Relaxed structures: Sb2AsS2

Sheets with different numbers of layers were taken from layered Sb2AsS2, stacked as in the bulk. Each sheet stands free in vacuum, and its atoms and in-plane lattice relaxed.

A sheet of Sb2AsS2 (C2/m), 1 layer, relaxed in HSE06+D3 (VASP):
10
Lattice="11.7902 0.0814 0 -0.6729 3.8456 0 0 0 15.9876" pbc="T T F"
Sb 3.793 0.664 6.613
S 0.527 2.074 6.787
As 5.251 2.9 6.796
Sb 10.027 3.736 6.816
S 8.534 1.493 7.056
S 3.01 0.527 8.932
Sb 0.844 2.129 9.171
As 5.621 2.965 9.192
S 10.345 3.792 9.201
Sb 7.752 1.356 9.375

A sheet of Sb2AsS2 (C2/m), 1 layer, relaxed in rVV10 (our DFT code):
10
Lattice="11.8162 0.028 0 -0.6926 3.958 0 0 0 15.9876" pbc="T T F"
Sb 3.793 0.664 6.582
S 0.554 2.137 6.745
As 5.287 2.965 6.761
Sb 10.014 3.792 6.806
S 8.49 1.486 7.01
S 3.07 0.537 8.978
Sb 0.854 2.189 9.181
As 5.582 3.016 9.227
S 10.314 3.844 9.243
Sb 7.768 1.359 9.405

A sheet of Sb2AsS2 (C2/m), 1 layer, relaxed in r2SCAN+D3(BJ) (our DFT code):
10
Lattice="11.8082 0.0796 0 -0.6746 3.8551 0 0 0 15.9876" pbc="T T F"
Sb 3.808 0.666 6.6
S 0.53 2.079 6.786
As 5.27 2.909 6.792
Sb 10.041 3.744 6.804
S 8.535 1.494 7.061
S 3.026 0.53 8.927
Sb 0.846 2.135 9.183
As 5.617 2.97 9.195
S 10.357 3.799 9.201
Sb 7.754 1.357 9.388

A sheet of Sb2AsS2 (C2/m), 2 layers, relaxed in HSE06+D3 (VASP):
20
Lattice="11.6507 0.0503 0 -0.6751 3.8585 0 0 0 21.489" pbc="T T F"
Sb 3.746 0.655 6.628
S 0.497 2.075 6.817
As 5.199 2.898 6.829
Sb 9.849 3.712 6.859
S 8.385 1.467 7.13
S 2.995 0.524 8.956
Sb 0.838 2.135 9.208
As 5.519 2.954 9.234
S 10.197 3.773 9.248
Sb 7.637 1.336 9.497
Sb 3.518 2.604 11.992
S 0.958 0.168 12.241
As 5.636 0.986 12.255
Sb 10.317 1.805 12.281
S 8.16 3.416 12.533
S 2.77 2.473 14.359
Sb 1.305 0.228 14.63
As 5.956 1.042 14.66
S 10.658 1.865 14.672
Sb 7.409 3.285 14.861

A sheet of Sb2AsS2 (C2/m), 2 layers, relaxed in rVV10 (our DFT code):
20
Lattice="11.7649 0.0125 0 -0.6948 3.9706 0 0 0 21.489" pbc="T T F"
Sb 3.775 0.661 6.561
S 0.537 2.14 6.738
As 5.27 2.968 6.739
Sb 9.937 3.785 6.815
S 8.439 1.477 7.039
S 3.08 0.539 8.967
Sb 0.869 2.198 9.184
As 5.554 3.018 9.211
S 10.269 3.843 9.26
Sb 7.719 1.351 9.48
Sb 3.532 2.664 12.009
S 0.982 0.172 12.229
As 5.697 0.997 12.278
Sb 10.382 1.817 12.305
S 8.171 3.476 12.522
S 2.812 2.538 14.45
Sb 1.314 0.23 14.674
As 5.982 1.047 14.75
S 10.714 1.875 14.751
Sb 7.476 3.354 14.928

A sheet of Sb2AsS2 (C2/m), 2 layers, relaxed in r2SCAN+D3(BJ) (our DFT code):
20
Lattice="11.6858 0.05 0 -0.6773 3.871 0 0 0 21.489" pbc="T T F"
Sb 3.764 0.659 6.614
S 0.504 2.083 6.803
As 5.222 2.908 6.812
Sb 9.882 3.724 6.837
S 8.406 1.471 7.115
S 3.017 0.528 8.953
Sb 0.841 2.142 9.206
As 5.536 2.963 9.221
S 10.225 3.784 9.24
Sb 7.658 1.34 9.49
Sb 3.53 2.612 11.999
S 0.963 0.169 12.249
As 5.652 0.989 12.268
Sb 10.347 1.81 12.283
S 8.171 3.425 12.536
S 2.782 2.482 14.374
Sb 1.306 0.228 14.652
As 5.966 1.044 14.677
S 10.684 1.869 14.686
Sb 7.424 3.294 14.875

A sheet of Sb2AsS2 (C2/m), 3 layers, relaxed in HSE06+D3 (VASP):
30
Lattice="11.6023 0.0393 0 -0.676 3.8635 0 0 0 26.9905" pbc="T T F"
Sb 3.712 0.649 6.684
S 0.484 2.076 6.871
As 5.163 2.894 6.882
Sb 9.793 3.704 6.901
S 8.329 1.457 7.17
S 2.969 0.52 9.015
Sb 0.812 2.133 9.266
As 5.486 2.951 9.287
S 10.126 3.763 9.292
Sb 7.606 1.331 9.543
Sb 3.5 2.603 12.015
S 0.931 0.163 12.273
As 5.614 0.982 12.29
Sb 10.223 1.789 12.324
S 8.09 3.407 12.601
S 2.766 2.475 14.389
Sb 1.309 0.229 14.666
As 5.918 1.035 14.7
S 10.601 1.855 14.717
Sb 7.356 3.278 14.976
Sb 3.926 0.687 17.448
S 0.73 2.119 17.699
As 5.37 2.931 17.703
Sb 10.044 3.748 17.725
S 8.563 1.498 17.976
S 3.203 0.56 19.821
Sb 1.063 2.177 20.09
As 5.693 2.987 20.108
S 10.372 3.806 20.12
Sb 7.82 1.368 20.307

A sheet of Sb2AsS2 (C2/m), 3 layers, relaxed in rVV10 (our DFT code):
30
Lattice="11.7503 0.0076 0 -0.6956 3.9752 0 0 0 26.9905" pbc="T T F"
Sb 3.725 0.652 6.569
S 0.496 2.135 6.74
As 5.219 2.962 6.741
Sb 9.883 3.778 6.805
S 8.385 1.467 7.026
S 3.031 0.53 8.976
Sb 0.817 2.191 9.19
As 5.518 3.014 9.211
S 10.205 3.834 9.254
Sb 7.688 1.345 9.475
Sb 3.525 2.665 11.985
S 0.97 0.17 12.224
As 5.692 0.996 12.258
Sb 10.334 1.808 12.314
S 8.148 3.474 12.548
S 2.83 2.544 14.442
Sb 1.34 0.234 14.677
As 5.982 1.047 14.733
S 10.704 1.873 14.766
Sb 7.453 3.353 15.005
Sb 3.986 0.697 17.516
S 0.773 2.184 17.736
As 5.46 3.004 17.78
Sb 10.161 3.826 17.8
S 8.643 1.512 18.014
S 3.288 0.575 19.964
Sb 1.095 2.24 20.185
As 5.759 3.056 20.249
S 10.482 3.883 20.25
Sb 7.949 1.391 20.421

A sheet of Sb2AsS2 (C2/m), 3 layers, relaxed in r2SCAN+D3(BJ) (our DFT code):
30
Lattice="11.6425 0.0392 0 -0.6784 3.8773 0 0 0 26.9905" pbc="T T F"
Sb 3.725 0.652 6.658
S 0.483 2.083 6.844
As 5.181 2.904 6.854
Sb 9.822 3.717 6.868
S 8.347 1.461 7.144
S 2.985 0.522 8.999
Sb 0.809 2.14 9.25
As 5.498 2.96 9.262
S 10.153 3.775 9.273
Sb 7.621 1.334 9.526
Sb 3.515 2.613 12.013
S 0.939 0.164 12.267
As 5.634 0.986 12.289
Sb 10.26 1.795 12.318
S 8.11 3.417 12.591
S 2.784 2.485 14.4
Sb 1.312 0.23 14.672
As 5.938 1.039 14.701
S 10.632 1.86 14.724
Sb 7.379 3.289 14.977
Sb 3.951 0.691 17.464
S 0.74 2.127 17.718
As 5.396 2.942 17.728
Sb 10.085 3.763 17.74
S 8.587 1.503 17.991
S 3.225 0.564 19.846
Sb 1.071 2.185 20.123
As 5.713 2.998 20.136
S 10.41 3.82 20.146
Sb 7.847 1.373 20.332
